Computed properties of ZrTiAl6 (I4mm)

This crystal was derived from ZrAl3 (I4/mmm) by making a 1 + 1 superlattice of Zr and Ti (001) planes.

Method
r2SCAN: meta-GGA DFT (VASP), gave the structure
PET-OMat-S: machine-learned potential, relaxed for itself

Computing times, on virtual CPUs of a shared Intel Xeon server
Method | k-points | One run
r2SCAN (VASP) | 9×9×4 | not given
r2SCAN (GPAW) | 9×9×4 | 17 min on 8 CPUs
r2SCAN+rVV10 (VASP) | 9×9×4 | not given
PET-OMat-S | n/a | under 1 s on 1 CPU
One run is the wall time to compute the 8-atom cell from scratch, at fixed geometry with those k-points, plus any analysis of its bands, orbitals and charges, which differs between methods.

The density of states is a broadened average over interpolated bands, and can be 20% or more from the value at the Fermi level itself.

Properties
Formation energy (eV/atom): r2SCAN gives −0.483, PET-OMat-S gives −0.430
Volume per atom (Å³): r2SCAN gives 16.37, PET-OMat-S gives 16.62
Bulk modulus (GPa): PET-OMat-S gives 101
Density of states within 0.4 eV of E_F (states/eV per atom): r2SCAN gives 0.30
Shear modulus (GPa): PET-OMat-S gives 75
Debye temperature from elasticity (K): PET-OMat-S gives 576

It has no band gap in r2SCAN, and the states at the Fermi level are mainly Ti d and Zr d. The force field EAM disagrees on the shear modulus, giving 13 GPa.

Stability
At 0 K, local-orbital LDA in the program CP2K finds no imaginary vibration at the zone centre.

Structure
{"space_group": "I4mm (No. 107)", "abc_angstrom": [3.94, 3.94, 16.873], "angles": [90, 90, 90], "sites": [["Al", "4b", 0, 0.5, 0.0039], ["Al", "4b", 0, 0.5, 0.2462], ["Al", "2a", 0, 0, 0.375], ["Al", "2a", 0, 0, 0.6254], ["Ti", "2a", 0, 0, 0.1187], ["Zr", "2a", 0, 0, 0.8806]]}